Crystal record: ZrTiOSe (P-6m2)

This crystal was modelled from ZrTiCSe (P-6m2) by replacing C by O.

How was it computed?
We optimised the atoms and lattice with plane-wave r2SCAN in our DFT code, keeping the symmetry. We then ran the hybrid HSE06 (our DFT code) on the result. For comparison we relaxed it with PBEsol (our DFT code) and the machine-learned potential MACE-MPA-0.

Computing times, on virtual CPUs of a shared AMD EPYC server
Method | k-points | One run
r2SCAN (our DFT code) | 13×13×3 | 52 s on 1 CPU
PBEsol (our DFT code) | 13×13×3 | 30 s on 1 CPU
LAK (VASP) | 13×13×3 | not given
HSE06 (our DFT code) | 11×11×3 | 55 s on 6 CPUs
HISS (our DFT code) | 11×11×3 | 55 s on 6 CPUs
MACE-MPA-0 | n/a | under 1 s on 1 CPU
One run is the wall time to compute the 8-atom cell from scratch, at fixed geometry with those k-points, plus any analysis of its bands, orbitals and charges, which differs between methods.

HSE06 tends to make a metal's bands too wide and its moments too large, so a GGA is often nearer to measurement. The density of states is a broadened average over interpolated bands, and can be 20% or more from the value at the Fermi level itself.

Where are the atoms?
The crystal is hexagonal (P-6m2). Its primitive cell in extended XYZ format, in Å:
8
Lattice="3.4243 0 0 -1.7122 2.9655 0 0 0 11.6177" pbc="T T T"
O 1.712 0.989 2.674
O 1.712 0.989 8.944
Ti 0 1.977 1.808
Ti 0 1.977 9.81
Se 0 0 0
Se 0 1.977 5.809
Zr 0 0 3.87
Zr 0 0 7.748

What does the calculation predict?
Formation energy (eV/atom): r2SCAN gives −1.812, PBEsol gives −1.780, MACE-MPA-0 gives −1.731
Volume per atom (Å³): r2SCAN gives 14.75, PBEsol gives 14.24, MACE-MPA-0 gives 14.95
Bulk modulus (GPa): PBEsol gives 157, MACE-MPA-0 gives 158
Density of states at E_F (states/eV per atom): r2SCAN gives 0.65, HSE06 gives 0.53, PBEsol gives 0.65
Shear modulus (GPa): PBEsol gives 63, MACE-MPA-0 gives 63
Debye temperature from elasticity (K): PBEsol gives 419, MACE-MPA-0 gives 420
Highest phonon at Γ (cm⁻¹): PBEsol gives 416, MACE-MPA-0 gives 361

It has no band gap in r2SCAN, and the states at the Fermi level are mainly Ti d and Zr d. It has none in HSE06 or HISS either.

What is known of its stability?
At 0 K, PBEsol finds an imaginary vibration in a supercell of 400 atoms, which may only come from too few k-points.